Tetragonal La4Co2PdAuC2 from first principles

La4Co2PdAuC2 was built from La2CoPdC (P4/mmm) by replacing 50% of the Pd by Au in an ordered pattern.

Method
Structure relaxed by r2SCAN in our DFT code. Relaxed separately: the hybrid HSE06 (our DFT code) and PBEsol (our DFT code).

Computing times, on virtual CPUs of a shared AMD EPYC server
Method | k-points | One run
r2SCAN (our DFT code) | 7×7×7 | 83 s on 1 CPU
PBEsol (our DFT code) | 7×7×7 | 53 s on 1 CPU
mBEEF (VASP) | 7×7×7 | not given
TPSS (VASP) | 7×7×7 | not given
HSE06 (our DFT code) | 7×7×7 | 46 s on 12 CPUs
One run is the wall time to compute the 10-atom cell from scratch, at fixed geometry with those k-points, plus any analysis of its bands, orbitals and charges, which differs between methods.

The properties listed below are for a state with no moment on Co. The formation energy's elemental references include diamond-cubic C. HSE06 tends to make a metal's bands too wide and its moments too large, so a GGA is often nearer to measurement. The density of states is a broadened average over interpolated bands, and can be 20% or more from the value at the Fermi level itself.

Properties
Formation energy (eV/atom): r2SCAN gives −0.476, HSE06 gives −0.355, PBEsol gives −0.423
Volume per atom (Å³): r2SCAN gives 20.65, HSE06 gives 20.54, PBEsol gives 19.96
Bulk modulus (GPa): r2SCAN gives 101, HSE06 gives 101, PBEsol gives 104
Density of states within 0.4 eV of E_F (states/eV per atom): r2SCAN gives 0.52, HSE06 gives 0.42, PBEsol gives 0.57
Shear modulus (GPa): r2SCAN gives 38, HSE06 gives 39, PBEsol gives 39
Debye temperature from elasticity (K): r2SCAN gives 263, HSE06 gives 268, PBEsol gives 266

It has no band gap in r2SCAN, and the states at the Fermi level are mainly La d and Co d. It has none in HSE06 either.

Stability
At 0 K, PBEsol finds it unstable, with imaginary vibration at the zone centre (down to 26i cm⁻¹).

Structure
data_La4Co2PdAuC2
_symmetry_space_group_name_H-M 'I4/mmm'
_symmetry_Int_Tables_number 139
_cell_length_a 7.562
_cell_length_b 7.562
_cell_length_c 7.222
_cell_angle_alpha 90
_cell_angle_beta 90
_cell_angle_gamma 90
loop_
_atom_site_label
_atom_site_fract_x
_atom_site_fract_y
_atom_site_fract_z
C1 0 0.5 0.25
Co1 0 0.5 0
Au1 0 0 0
Pd1 0 0 0.5
La1 0.25 0.25 0.25